Relaxed structures: W2Mo2SSe7

One point defect at a time was put into W2Mo2SSe7: Se vacancy (site 4 of 7); Mo vacancy (next to 6 Se). The perfect cell has 24 atoms. Its lattice was held, and the atoms relaxed.

W2Mo2SSe7 (Pm), relaxed in r2SCAN+D3(BJ) (VASP):
{"group": "Pm", "cell": {"a": 5.689, "b": 3.285, "c": 12.971, "beta": 90.0}, "sites": [["Mo", "1a", 0.3288, 0, 0.253], ["Mo", "1b", 0.1679, 0.5, 0.7492], ["S", "1b", 0.166, 0.5, 0.3694], ["Se", "1a", 0.3328, 0, 0.6203], ["Se", "1a", 0.3337, 0, 0.8777], ["Se", "1a", 0.6664, 0, 0.1258], ["Se", "1a", 0.6666, 0, 0.3815], ["Se", "1b", 0.1671, 0.5, 0.1227], ["Se", "1b", 0.8332, 0.5, 0.8773], ["Se", "1b", 0.834, 0.5, 0.6207], ["W", "1a", 0.6654, 0, 0.7489], ["W", "1b", 0.8382, 0.5, 0.2534]]}

W2Mo2SSe7 (Pm), relaxed in rev-vdW-DF2 (VASP):
{"group": "Pm", "cell": {"a": 5.691, "b": 3.287, "c": 12.989, "beta": 90.0}, "sites": [["Mo", "1a", 0.3289, 0, 0.7469], ["Mo", "1b", 0.1678, 0.5, 0.2507], ["S", "1b", 0.1663, 0.5, 0.6296], ["Se", "1a", 0.3325, 0, 0.3811], ["Se", "1a", 0.3334, 0, 0.1209], ["Se", "1a", 0.6661, 0, 0.8757], ["Se", "1a", 0.6662, 0, 0.617], ["Se", "1b", 0.1674, 0.5, 0.8786], ["Se", "1b", 0.8334, 0.5, 0.1211], ["Se", "1b", 0.8344, 0.5, 0.3807], ["W", "1a", 0.6656, 0, 0.2511], ["W", "1b", 0.838, 0.5, 0.7466]]}

A neutral Se vacancy (site 4 of 7) in W2Mo2SSe7 (Pm), 24-atom cell, relaxed in r2SCAN+D3(BJ) (VASP):
23
Lattice="-5.6887 -3.2851 0.0002 5.6887 -3.2851 -0.0002 -0.0006 3.2851 12.9707" pbc="T T T"
Se -1.909 -3.272 1.576
Se 3.78 -3.298 1.576
Se 0.944 -1.643 1.592
Mo -0.882 -4.928 3.234
W 1.867 -3.357 3.25
Mo -0.964 -1.643 3.236
W -3.822 -3.214 3.25
Se -1.912 -3.318 4.884
Se 0.975 -1.643 4.882
Se -1.912 0.032 4.884
Se -4.752 -1.643 4.952
Se 1.902 -3.286 8.036
Se 1.902 0.001 8.036
S -0.943 -1.643 8.193
S 4.747 -1.643 8.195
W 0.924 -1.643 9.694
Mo -1.867 0 9.706
Mo 3.822 0 9.705
W 0.924 1.643 9.699
Se -0.942 -1.643 11.395
Se -3.79 0.003 11.354
Se 1.899 -0.003 11.354
Se -0.946 1.643 11.395

A neutral Se vacancy (site 4 of 7) in W2Mo2SSe7 (Pm), 24-atom cell, relaxed in rev-vdW-DF2 (VASP):
23
Lattice="-5.6908 -3.2866 -0.0001 5.6908 -3.2866 0.0001 0.0001 3.2866 12.9889" pbc="T T T"
Se -1.907 -3.276 1.563
Se 3.784 -3.297 1.563
Se 0.944 -1.643 1.576
Mo -0.877 -4.93 3.239
Mo -0.964 -1.643 3.24
W 1.864 -3.362 3.253
W -3.827 -3.211 3.253
Se -1.911 -3.319 4.906
Se 0.973 -1.643 4.904
Se -1.911 0.032 4.906
Se -4.756 -1.643 4.986
Se 1.905 -3.288 8.026
Se 1.905 0.001 8.026
S -0.945 -1.643 8.189
S 4.748 -1.643 8.192
W 0.926 -1.643 9.705
Mo -1.868 0 9.716
Mo 3.823 0 9.716
W 0.926 1.643 9.71
Se -0.944 -1.643 11.425
Se -3.789 0.003 11.387
Se 1.902 -0.003 11.387
Se -0.948 1.643 11.425

A neutral Mo vacancy (next to 6 Se) in W2Mo2SSe7 (Pm), 24-atom cell, relaxed in r2SCAN+D3(BJ) (VASP):
23
Lattice="-5.6887 -3.2851 0.0002 5.6887 -3.2851 -0.0002 -0.0006 3.2851 12.9707" pbc="T T T"
Se 1.364 -1.643 1.381
Se 1.052 -4.928 1.647
Se 3.966 -3.396 1.73
Se -1.722 -3.174 1.73
Mo -0.929 -4.928 3.212
W -3.736 -3.381 3.29
W 1.952 -3.189 3.29
Se 0.586 -1.643 4.622
Se -4.702 -1.643 4.878
Se -2.005 -3.494 5.024
Se 3.683 -3.076 5.023
Se 1.854 -3.282 8.018
Se 1.854 -0.003 8.018
S -0.989 -1.643 8.177
S 4.714 -1.643 8.185
W 0.876 -1.643 9.679
Mo -1.908 0.001 9.687
Mo 3.781 -0.001 9.686
W 0.888 1.643 9.687
Se -3.827 0.009 11.334
Se 1.862 -0.009 11.333
Se -0.992 -1.643 11.386
Se -0.985 1.643 11.38

A neutral Mo vacancy (next to 6 Se) in W2Mo2SSe7 (Pm), 24-atom cell, relaxed in rev-vdW-DF2 (VASP):
23
Lattice="-5.6908 -3.2866 -0.0001 5.6908 -3.2866 0.0001 0.0001 3.2866 12.9889" pbc="T T T"
Se 1.349 -1.643 1.372
Se 1.043 -4.93 1.62
Se 3.964 -3.408 1.719
Se -1.727 -3.165 1.719
Mo -0.915 -4.93 3.221
W -3.753 -3.37 3.292
W 1.938 -3.203 3.292
Se 0.563 -1.643 4.64
Se -4.712 -1.643 4.913
Se -2.001 -3.49 5.042
Se 3.69 -3.083 5.043
Se 1.863 -3.283 8.009
Se 1.863 -0.004 8.009
S -0.984 -1.643 8.175
S 4.721 -1.643 8.184
W 0.883 -1.643 9.692
Mo -1.903 0.001 9.699
Mo 3.788 -0.001 9.699
W 0.896 1.643 9.7
Se -0.989 -1.643 11.42
Se -3.819 0.009 11.368
Se 1.871 -0.009 11.369
Se -0.981 1.643 11.412
